Relaxed structures: Ge2SiN4

In Ge2SiN4, every Ge atom was replaced by Zr, Sn or Hf. Each began in the structure of Ge2SiN4, and the atoms and the lattice relaxed within its symmetry.

Ge2SiN4 (Fd-3m), relaxed in AM05 (ABINIT):
{"group": "Fd-3m", "origin": 2, "cell": {"a": 8.066}, "sites": [["Ge", "16c", 0, 0, 0], ["N", "32e", 0.0036, 0.0036, 0.2464], ["Si", "8b", 0.125, 0.125, 0.625]]}

Ge2SiN4 (Fd-3m), relaxed in rSCAN (GPAW):
{"group": "Fd-3m", "origin": 2, "cell": {"a": 8.051}, "sites": [["Ge", "16c", 0, 0, 0], ["N", "32e", 0.0038, 0.0038, 0.2462], ["Si", "8b", 0.125, 0.125, 0.625]]}

Zr2SiN4 (Fd-3m), unstable to distortion according to a learned potential, relaxed in PBEsol (VASP):
{"group": "Fd-3m", "origin": 2, "cell": {"a": 8.684}, "sites": [["N", "32e", 0.0038, 0.0038, 0.7462], ["Si", "8b", 0.125, 0.125, 0.625], ["Zr", "16c", 0, 0, 0]]}

Sn2SiN4 (Fd-3m), relaxed in PBEsol (VASP):
{"group": "Fd-3m", "origin": 2, "cell": {"a": 8.612}, "sites": [["N", "32e", 0.0027, 0.0027, 0.7473], ["Si", "8b", 0.125, 0.125, 0.625], ["Sn", "16c", 0, 0, 0]]}

Hf2SiN4 (Fd-3m), relaxed in PBEsol (VASP):
{"group": "Fd-3m", "origin": 2, "cell": {"a": 8.607}, "sites": [["Hf", "16c", 0, 0, 0], ["N", "32e", 0.0027, 0.0027, 0.7473], ["Si", "8b", 0.125, 0.125, 0.625]]}

Hf2SiN4 (Fd-3m), relaxed in AM05 (ABINIT):
{"group": "Fd-3m", "origin": 2, "cell": {"a": 8.609}, "sites": [["Hf", "16c", 0, 0, 0], ["N", "32e", 0.0028, 0.0028, 0.7472], ["Si", "8b", 0.125, 0.125, 0.625]]}

Hf2SiN4 (Fd-3m), relaxed in rSCAN (GPAW):
{"group": "Fd-3m", "origin": 2, "cell": {"a": 8.64}, "sites": [["Hf", "16c", 0, 0, 0], ["N", "32e", 0.0029, 0.0029, 0.7471], ["Si", "8b", 0.125, 0.125, 0.625]]}

Hf2SiN4 (Fd-3m), held on the lattice of Ge2SiN4, relaxed in r2SCAN (VASP):
{"group": "Fd-3m", "origin": 2, "cell": {"a": 8.061}, "sites": [["Hf", "16c", 0, 0, 0], ["N", "32e", 0.0046, 0.0046, 0.7454], ["Si", "8b", 0.125, 0.125, 0.625]]}

Hf2SiN4 (Fd-3m), held on the lattice of Ge2SiN4, relaxed in PBEsol (VASP):
{"group": "Fd-3m", "origin": 2, "cell": {"a": 8.073}, "sites": [["Hf", "16c", 0, 0, 0], ["N", "32e", 0.0044, 0.0044, 0.7456], ["Si", "8b", 0.125, 0.125, 0.625]]}
